Relaxed structures: CoPt3

In CoPt3, one Pt atom in 24 was replaced by Li, Ge or Pb. All runs used one cell of 32 atoms, in which the atoms and the lattice relaxed.

Li substituting for Pt in CoPt3 (Pm-3m), 1 in 24, spin-polarized, relaxed in PBEsol:
{"group": "P4/mmm", "cell": {"a": 7.644, "c": 7.628}, "sites": [["Co", "4j", 0.2512, 0.2512, 0], ["Co", "4k", 0.2486, 0.2486, 0.5], ["Li", "1a", 0, 0, 0], ["Pt", "1b", 0, 0, 0.5], ["Pt", "1c", 0.5, 0.5, 0], ["Pt", "1d", 0.5, 0.5, 0.5], ["Pt", "2e", 0, 0.5, 0.5], ["Pt", "2f", 0, 0.5, 0], ["Pt", "8s", 0, 0.2464, 0.2446], ["Pt", "8t", 0.2486, 0.5, 0.2508]]}

Li substituting for Pt in CoPt3 (Pm-3m), 1 in 24, spin-polarized, relaxed in r2SCAN:
{"group": "P4/mmm", "cell": {"a": 7.729, "c": 7.702}, "sites": [["Co", "4j", 0.2509, 0.2509, 0], ["Co", "4k", 0.249, 0.249, 0.5], ["Li", "1a", 0, 0, 0], ["Pt", "1b", 0, 0, 0.5], ["Pt", "1c", 0.5, 0.5, 0], ["Pt", "1d", 0.5, 0.5, 0.5], ["Pt", "2e", 0, 0.5, 0.5], ["Pt", "2f", 0, 0.5, 0], ["Pt", "8s", 0, 0.2462, 0.245], ["Pt", "8t", 0.2487, 0.5, 0.2506]]}

Li substituting for Pt in CoPt3 (Pm-3m), 1 in 24, spin-polarized, relaxed in HSE06:
{"group": "P4/mmm", "cell": {"a": 7.75, "c": 7.729}, "sites": [["Co", "4j", 0.2506, 0.2506, 0], ["Co", "4k", 0.2494, 0.2494, 0.5], ["Li", "1a", 0, 0, 0], ["Pt", "1b", 0, 0, 0.5], ["Pt", "1c", 0.5, 0.5, 0], ["Pt", "1d", 0.5, 0.5, 0.5], ["Pt", "2e", 0, 0.5, 0.5], ["Pt", "2f", 0, 0.5, 0], ["Pt", "8s", 0, 0.2462, 0.246], ["Pt", "8t", 0.2486, 0.5, 0.2505]]}

Ge substituting for Pt in CoPt3 (Pm-3m), 1 in 24, spin-polarized, relaxed in PBEsol:
{"group": "P4/mmm", "cell": {"a": 7.678, "c": 7.613}, "sites": [["Co", "4j", 0.2557, 0.2557, 0], ["Co", "4k", 0.2486, 0.2486, 0.5], ["Ge", "1a", 0, 0, 0], ["Pt", "1b", 0, 0, 0.5], ["Pt", "1c", 0.5, 0.5, 0], ["Pt", "1d", 0.5, 0.5, 0.5], ["Pt", "2e", 0, 0.5, 0.5], ["Pt", "2f", 0, 0.5, 0], ["Pt", "8s", 0, 0.2476, 0.2438], ["Pt", "8t", 0.2491, 0.5, 0.2516]]}

Ge substituting for Pt in CoPt3 (Pm-3m), 1 in 24, spin-polarized, relaxed in r2SCAN:
{"group": "P4/mmm", "cell": {"a": 7.77, "c": 7.676}, "sites": [["Co", "4j", 0.2563, 0.2563, 0], ["Co", "4k", 0.2484, 0.2484, 0.5], ["Ge", "1a", 0, 0, 0], ["Pt", "1b", 0, 0, 0.5], ["Pt", "1c", 0.5, 0.5, 0], ["Pt", "1d", 0.5, 0.5, 0.5], ["Pt", "2e", 0, 0.5, 0.5], ["Pt", "2f", 0, 0.5, 0], ["Pt", "8s", 0, 0.2475, 0.243], ["Pt", "8t", 0.2493, 0.5, 0.2516]]}

Ge substituting for Pt in CoPt3 (Pm-3m), 1 in 24, spin-polarized, relaxed in HSE06:
{"group": "P4/mmm", "cell": {"a": 7.804, "c": 7.674}, "sites": [["Co", "4j", 0.2571, 0.2571, 0], ["Co", "4k", 0.2483, 0.2483, 0.5], ["Ge", "1a", 0, 0, 0], ["Pt", "1b", 0, 0, 0.5], ["Pt", "1c", 0.5, 0.5, 0], ["Pt", "1d", 0.5, 0.5, 0.5], ["Pt", "2e", 0, 0.5, 0.5], ["Pt", "2f", 0, 0.5, 0], ["Pt", "8s", 0, 0.2468, 0.2418], ["Pt", "8t", 0.2488, 0.5, 0.2518]]}

Pb substituting for Pt in CoPt3 (Pm-3m), 1 in 24, spin-polarized, relaxed in PBEsol:
{"group": "P4/mmm", "cell": {"a": 7.699, "c": 7.71}, "sites": [["Co", "4j", 0.259, 0.259, 0], ["Co", "4k", 0.2501, 0.2501, 0.5], ["Pb", "1a", 0, 0, 0], ["Pt", "1b", 0, 0, 0.5], ["Pt", "1c", 0.5, 0.5, 0], ["Pt", "1d", 0.5, 0.5, 0.5], ["Pt", "2e", 0, 0.5, 0.5], ["Pt", "2f", 0, 0.5, 0], ["Pt", "8s", 0, 0.2532, 0.2533], ["Pt", "8t", 0.2505, 0.5, 0.251]]}

Pb substituting for Pt in CoPt3 (Pm-3m), 1 in 24, spin-polarized, relaxed in r2SCAN:
{"group": "P4/mmm", "cell": {"a": 7.793, "c": 7.772}, "sites": [["Co", "4j", 0.26, 0.26, 0], ["Co", "4k", 0.2502, 0.2502, 0.5], ["Pb", "1a", 0, 0, 0], ["Pt", "1b", 0, 0, 0.5], ["Pt", "1c", 0.5, 0.5, 0], ["Pt", "1d", 0.5, 0.5, 0.5], ["Pt", "2e", 0, 0.5, 0.5], ["Pt", "2f", 0, 0.5, 0], ["Pt", "8s", 0, 0.2529, 0.2529], ["Pt", "8t", 0.2505, 0.5, 0.2511]]}

Pb substituting for Pt in CoPt3 (Pm-3m), 1 in 24, spin-polarized, relaxed in HSE06:
{"group": "P4/mmm", "cell": {"a": 7.828, "c": 7.768}, "sites": [["Co", "4j", 0.2603, 0.2603, 0], ["Co", "4k", 0.2503, 0.2503, 0.5], ["Pb", "1a", 0, 0, 0], ["Pt", "1b", 0, 0, 0.5], ["Pt", "1c", 0.5, 0.5, 0], ["Pt", "1d", 0.5, 0.5, 0.5], ["Pt", "2e", 0, 0.5, 0.5], ["Pt", "2f", 0, 0.5, 0], ["Pt", "8s", 0, 0.2527, 0.2522], ["Pt", "8t", 0.2504, 0.5, 0.2514]]}
